Relaxed structures: KRb5Ag2Br4

A uniaxial stress strained KRb5Ag2Br4 along [100]. Positive strain is tensile. Indices refer to the conventional cell of the ordered crystal (C2/m). The atoms and the rest of the lattice relaxed, so that the only stress is the imposed one.

KRb5Ag2Br4 (C2/m), -0.75% uniaxial strain along [100], relaxed in HSE06:
{"group": "C2/m", "cell": {"a": 8.576, "b": 15.135, "c": 8.661, "beta": 109.88}, "sites": [["Ag", "4i", 0.2442, 0, 0.7528], ["Br", "8j", 0.2458, 0.1621, 0.2469], ["K", "2a", 0, 0, 0], ["Rb", "2d", 0, 0.5, 0.5], ["Rb", "4g", 0, 0.3232, 0], ["Rb", "4h", 0, 0.1784, 0.5]]}

KRb5Ag2Br4 (C2/m), -0.75% uniaxial strain along [100], relaxed in PBEsol:
{"group": "C2/m", "cell": {"a": 8.354, "b": 14.762, "c": 8.446, "beta": 109.94}, "sites": [["Ag", "4i", 0.2435, 0, 0.7511], ["Br", "8j", 0.2451, 0.1619, 0.246], ["K", "2a", 0, 0, 0], ["Rb", "2d", 0, 0.5, 0.5], ["Rb", "4g", 0, 0.3262, 0], ["Rb", "4h", 0, 0.1765, 0.5]]}

KRb5Ag2Br4 (C2/m), -0.75% uniaxial strain along [100], relaxed in r2SCAN:
{"group": "C2/m", "cell": {"a": 8.459, "b": 14.923, "c": 8.552, "beta": 109.87}, "sites": [["Ag", "4i", 0.2432, 0, 0.7513], ["Br", "8j", 0.2448, 0.1618, 0.2458], ["K", "2a", 0, 0, 0], ["Rb", "2d", 0, 0.5, 0.5], ["Rb", "4g", 0, 0.3263, 0], ["Rb", "4h", 0, 0.1765, 0.5]]}

KRb5Ag2Br4 (C2/m), -1.5% uniaxial strain along [100], relaxed in HSE06:
{"group": "C2/m", "cell": {"a": 8.511, "b": 15.165, "c": 8.686, "beta": 109.9}, "sites": [["Ag", "4i", 0.2441, 0, 0.7527], ["Br", "8j", 0.2458, 0.1621, 0.2469], ["K", "2a", 0, 0, 0], ["Rb", "2d", 0, 0.5, 0.5], ["Rb", "4g", 0, 0.3233, 0], ["Rb", "4h", 0, 0.1784, 0.5]]}

KRb5Ag2Br4 (C2/m), -1.5% uniaxial strain along [100], relaxed in PBEsol:
{"group": "C2/m", "cell": {"a": 8.291, "b": 14.792, "c": 8.475, "beta": 109.98}, "sites": [["Ag", "4i", 0.2433, 0, 0.751], ["Br", "8j", 0.2451, 0.1619, 0.246], ["K", "2a", 0, 0, 0], ["Rb", "2d", 0, 0.5, 0.5], ["Rb", "4g", 0, 0.3263, 0], ["Rb", "4h", 0, 0.1765, 0.5]]}

KRb5Ag2Br4 (C2/m), -1.5% uniaxial strain along [100], relaxed in r2SCAN:
{"group": "C2/m", "cell": {"a": 8.396, "b": 14.953, "c": 8.581, "beta": 109.92}, "sites": [["Ag", "4i", 0.2429, 0, 0.7511], ["Br", "8j", 0.2448, 0.1617, 0.2458], ["K", "2a", 0, 0, 0], ["Rb", "2d", 0, 0.5, 0.5], ["Rb", "4g", 0, 0.3264, 0], ["Rb", "4h", 0, 0.1765, 0.5]]}

KRb5Ag2Br4 (C2/m), -2.25% uniaxial strain along [100], relaxed in HSE06:
{"group": "C2/m", "cell": {"a": 8.446, "b": 15.196, "c": 8.711, "beta": 109.93}, "sites": [["Ag", "4i", 0.2439, 0, 0.7525], ["Br", "8j", 0.2458, 0.1621, 0.2468], ["K", "2a", 0, 0, 0], ["Rb", "2d", 0, 0.5, 0.5], ["Rb", "4g", 0, 0.3233, 0], ["Rb", "4h", 0, 0.1784, 0.5]]}

KRb5Ag2Br4 (C2/m), -2.25% uniaxial strain along [100], relaxed in PBEsol:
{"group": "C2/m", "cell": {"a": 8.228, "b": 14.825, "c": 8.504, "beta": 110.06}, "sites": [["Ag", "4i", 0.2429, 0, 0.7507], ["Br", "8j", 0.245, 0.1619, 0.246], ["K", "2a", 0, 0, 0], ["Rb", "2d", 0, 0.5, 0.5], ["Rb", "4g", 0, 0.3264, 0], ["Rb", "4h", 0, 0.1765, 0.5]]}

KRb5Ag2Br4 (C2/m), -2.25% uniaxial strain along [100], relaxed in r2SCAN:
{"group": "C2/m", "cell": {"a": 8.332, "b": 14.986, "c": 8.61, "beta": 109.99}, "sites": [["Ag", "4i", 0.2426, 0, 0.7508], ["Br", "8j", 0.2447, 0.1617, 0.2457], ["K", "2a", 0, 0, 0], ["Rb", "2d", 0, 0.5, 0.5], ["Rb", "4g", 0, 0.3265, 0], ["Rb", "4h", 0, 0.1766, 0.5]]}

KRb5Ag2Br4 (C2/m), -2.25% uniaxial strain along [100], other dimensions held, relaxed in HSE06:
{"group": "C2/m", "cell": {"a": 8.446, "b": 15.109, "c": 8.617, "beta": 109.47}, "sites": [["Ag", "4i", 0.2439, 0, 0.7524], ["Br", "8j", 0.2457, 0.1619, 0.2467], ["K", "2a", 0, 0, 0], ["Rb", "2d", 0, 0.5, 0.5], ["Rb", "4g", 0, 0.3235, 0], ["Rb", "4h", 0, 0.1783, 0.5]]}

KRb5Ag2Br4 (C2/m), -2.25% uniaxial strain along [100], other dimensions held, relaxed in PBEsol:
{"group": "C2/m", "cell": {"a": 8.227, "b": 14.734, "c": 8.395, "beta": 109.49}, "sites": [["Ag", "4i", 0.2431, 0, 0.7507], ["Br", "8j", 0.2449, 0.1617, 0.2458], ["K", "2a", 0, 0, 0], ["Rb", "2d", 0, 0.5, 0.5], ["Rb", "4g", 0, 0.3265, 0], ["Rb", "4h", 0, 0.1765, 0.5]]}

KRb5Ag2Br4 (C2/m), -2.25% uniaxial strain along [100], other dimensions held, relaxed in r2SCAN:
{"group": "C2/m", "cell": {"a": 8.332, "b": 14.895, "c": 8.501, "beta": 109.43}, "sites": [["Ag", "4i", 0.2426, 0, 0.7508], ["Br", "8j", 0.2446, 0.1616, 0.2455], ["K", "2a", 0, 0, 0], ["Rb", "2d", 0, 0.5, 0.5], ["Rb", "4g", 0, 0.3267, 0], ["Rb", "4h", 0, 0.1766, 0.5]]}
